Relaxed structures: BeS

Biaxial strain was applied to BeS in the (001) plane. Positive strain is tensile. The atoms and the rest of the lattice relaxed, so that the only stress is the imposed one.

BeS (F-43m), relaxed in PBEsol+D3(BJ) (GPAW):
{"group": "F-43m", "cell": {"a": 4.808}, "sites": [["Be", "4a", 0, 0, 0], ["S", "4c", 0.25, 0.25, 0.25]]}

BeS (F-43m), relaxed in vdW-DF3-opt2 (Quantum ESPRESSO):
{"group": "F-43m", "cell": {"a": 4.856}, "sites": [["Be", "4a", 0, 0, 0], ["S", "4c", 0.25, 0.25, 0.25]]}

BeS (F-43m), -2% biaxial strain in the (001) plane, relaxed in HSE06 (VASP):
{"group": "I-4m2", "cell": {"a": 3.362, "c": 4.924}, "sites": [["Be", "2a", 0, 0, 0], ["S", "2c", 0, 0.5, 0.25]]}

BeS (F-43m), -2% biaxial strain in the (001) plane, relaxed in PBEsol (Quantum ESPRESSO):
{"group": "I-4m2", "cell": {"a": 3.352, "c": 4.915}, "sites": [["Be", "2a", 0, 0, 0], ["S", "2c", 0, 0.5, 0.25]]}

BeS (F-43m), -2% biaxial strain in the (001) plane, relaxed in r2SCAN (VASP):
{"group": "I-4m2", "cell": {"a": 3.377, "c": 4.948}, "sites": [["Be", "2a", 0, 0, 0], ["S", "2c", 0, 0.5, 0.25]]}

BeS (F-43m), -2% biaxial strain in the (001) plane, relaxed in PBEsol+D3(BJ) (GPAW):
{"group": "I-4m2", "cell": {"a": 3.332, "c": 4.888}, "sites": [["Be", "2a", 0, 0, 0], ["S", "2c", 0, 0.5, 0.25]]}

BeS (F-43m), -2% biaxial strain in the (001) plane, relaxed in vdW-DF3-opt2 (Quantum ESPRESSO):
{"group": "I-4m2", "cell": {"a": 3.365, "c": 4.933}, "sites": [["Be", "2a", 0, 0, 0], ["S", "2c", 0, 0.5, 0.25]]}

BeS (F-43m), -1% biaxial strain in the (001) plane, relaxed in HSE06 (VASP):
{"group": "I-4m2", "cell": {"a": 3.396, "c": 4.888}, "sites": [["Be", "2a", 0, 0, 0], ["S", "2c", 0, 0.5, 0.25]]}

BeS (F-43m), -1% biaxial strain in the (001) plane, relaxed in PBEsol (Quantum ESPRESSO):
{"group": "I-4m2", "cell": {"a": 3.386, "c": 4.876}, "sites": [["Be", "2a", 0, 0, 0], ["S", "2c", 0, 0.5, 0.25]]}

BeS (F-43m), -1% biaxial strain in the (001) plane, relaxed in r2SCAN (VASP):
{"group": "I-4m2", "cell": {"a": 3.411, "c": 4.91}, "sites": [["Be", "2a", 0, 0, 0], ["S", "2c", 0, 0.5, 0.25]]}

BeS (F-43m), -1% biaxial strain in the (001) plane, relaxed in PBEsol+D3(BJ) (GPAW):
{"group": "I-4m2", "cell": {"a": 3.366, "c": 4.849}, "sites": [["Be", "2a", 0, 0, 0], ["S", "2c", 0, 0.5, 0.25]]}

BeS (F-43m), -1% biaxial strain in the (001) plane, relaxed in vdW-DF3-opt2 (Quantum ESPRESSO):
{"group": "I-4m2", "cell": {"a": 3.4, "c": 4.895}, "sites": [["Be", "2a", 0, 0, 0], ["S", "2c", 0, 0.5, 0.25]]}

BeS (F-43m), +1% biaxial strain in the (001) plane, relaxed in HSE06 (VASP):
{"group": "I-4m2", "cell": {"a": 3.464, "c": 4.813}, "sites": [["Be", "2a", 0, 0, 0], ["S", "2c", 0, 0.5, 0.25]]}

BeS (F-43m), +1% biaxial strain in the (001) plane, relaxed in PBEsol (Quantum ESPRESSO):
{"group": "I-4m2", "cell": {"a": 3.454, "c": 4.797}, "sites": [["Be", "2a", 0, 0, 0], ["S", "2d", 0, 0.5, 0.75]]}

BeS (F-43m), +1% biaxial strain in the (001) plane, relaxed in r2SCAN (VASP):
{"group": "I-4m2", "cell": {"a": 3.48, "c": 4.834}, "sites": [["Be", "2a", 0, 0, 0], ["S", "2c", 0, 0.5, 0.25]]}

BeS (F-43m), +1% biaxial strain in the (001) plane, relaxed in PBEsol+D3(BJ) (GPAW):
{"group": "I-4m2", "cell": {"a": 3.434, "c": 4.766}, "sites": [["Be", "2a", 0, 0, 0], ["S", "2c", 0, 0.5, 0.25]]}

BeS (F-43m), +1% biaxial strain in the (001) plane, relaxed in vdW-DF3-opt2 (Quantum ESPRESSO):
{"group": "I-4m2", "cell": {"a": 3.468, "c": 4.817}, "sites": [["Be", "2a", 0, 0, 0], ["S", "2c", 0, 0.5, 0.25]]}

BeS (F-43m), +2% biaxial strain in the (001) plane, relaxed in HSE06 (VASP):
{"group": "I-4m2", "cell": {"a": 3.499, "c": 4.775}, "sites": [["Be", "2a", 0, 0, 0], ["S", "2d", 0, 0.5, 0.75]]}

BeS (F-43m), +2% biaxial strain in the (001) plane, relaxed in PBEsol (Quantum ESPRESSO):
{"group": "I-4m2", "cell": {"a": 3.489, "c": 4.756}, "sites": [["Be", "2a", 0, 0, 0], ["S", "2d", 0, 0.5, 0.75]]}

BeS (F-43m), +2% biaxial strain in the (001) plane, relaxed in r2SCAN (VASP):
{"group": "I-4m2", "cell": {"a": 3.515, "c": 4.795}, "sites": [["Be", "2a", 0, 0, 0], ["S", "2c", 0, 0.5, 0.25]]}

BeS (F-43m), +2% biaxial strain in the (001) plane, relaxed in PBEsol+D3(BJ) (GPAW):
{"group": "I-4m2", "cell": {"a": 3.468, "c": 4.724}, "sites": [["Be", "2a", 0, 0, 0], ["S", "2c", 0, 0.5, 0.25]]}

BeS (F-43m), +2% biaxial strain in the (001) plane, relaxed in vdW-DF3-opt2 (Quantum ESPRESSO):
{"group": "I-4m2", "cell": {"a": 3.503, "c": 4.777}, "sites": [["Be", "2a", 0, 0, 0], ["S", "2c", 0, 0.5, 0.25]]}

BeS (F-43m), +2% biaxial strain in the (001) plane, other dimensions held, relaxed in HSE06 (VASP):
{"group": "I-4m2", "cell": {"a": 3.499, "c": 4.851}, "sites": [["Be", "2a", 0, 0, 0], ["S", "2d", 0, 0.5, 0.75]]}

BeS (F-43m), +2% biaxial strain in the (001) plane, other dimensions held, relaxed in PBEsol (Quantum ESPRESSO):
{"group": "I-4m2", "cell": {"a": 3.489, "c": 4.837}, "sites": [["Be", "2a", 0, 0, 0], ["S", "2d", 0, 0.5, 0.75]]}

BeS (F-43m), +2% biaxial strain in the (001) plane, other dimensions held, relaxed in r2SCAN (VASP):
{"group": "I-4m2", "cell": {"a": 3.515, "c": 4.873}, "sites": [["Be", "2a", 0, 0, 0], ["S", "2c", 0, 0.5, 0.25]]}

BeS (F-43m), +2% biaxial strain in the (001) plane, other dimensions held, relaxed in PBEsol+D3(BJ) (GPAW):
{"group": "I-4m2", "cell": {"a": 3.468, "c": 4.808}, "sites": [["Be", "2a", 0, 0, 0], ["S", "2c", 0, 0.5, 0.25]]}

BeS (F-43m), +2% biaxial strain in the (001) plane, other dimensions held, relaxed in vdW-DF3-opt2 (Quantum ESPRESSO):
{"group": "I-4m2", "cell": {"a": 3.503, "c": 4.856}, "sites": [["Be", "2a", 0, 0, 0], ["S", "2c", 0, 0.5, 0.25]]}
